SnGeSb4Se8 (Cm)

The starting structure is that of GeSb2Te4 (R3m), with Te replaced by Se and half of the Ge replaced by Sn in one ordered arrangement.

Structure relaxed by PBE+D3(BJ) in the program GPAW. Relaxed separately: the machine-learned potential PET-OMat-S+D3(BJ).

Computing times, on virtual CPUs of a shared server
Method | k-points | One run
PBE+D3(BJ) (GPAW) | 6×4×6 | 13 min on 8 CPUs
PET-OMat-S+D3(BJ) | n/a | under 1 s on 1 CPU
One run is the wall time to compute the 14-atom cell from scratch, at fixed geometry with those k-points, plus any analysis of its bands, orbitals and charges, which differs between methods.

The crystal is monoclinic (Cm). Its primitive cell in extended XYZ format, in Å:
14
Lattice="0 4.0249 0 -0.6206 0 6.9453 12.9885 -2.0125 -0.0021" pbc="T T T"
Ge 8.602 0 5.425
Se 7.446 0 3.081
Se 5.21 0 0.466
Se 1.566 0 2.478
Se 11.281 0 1.004
Se 7.184 2.012 6.404
Se 4.894 2.012 3.938
Se 1.262 2.012 5.944
Se 10.959 2.012 4.494
Sn 9.009 2.012 1.982
Sb 3.581 2.012 1.486
Sb 12.655 0 3.479
Sb 3.256 0 4.953
Sb 12.349 2.012 6.94

Sn has 6 Se at 2.77 to 3.19 Å; Ge has 6 Se at 2.61 to 3.26 Å; Sb has 6 Se at 2.78 to 3.02 Å.

Method | Formation energy (eV/atom) | Volume per atom (Å³) | Bulk modulus (GPa)
PBE+D3(BJ) | −0.286 | 25.93 | n/a
PET-OMat-S+D3(BJ) | −0.296 | 26.16 | 41

At 0 K, PET-OMat-S+D3(BJ) finds no imaginary vibration in a supercell of 56 atoms.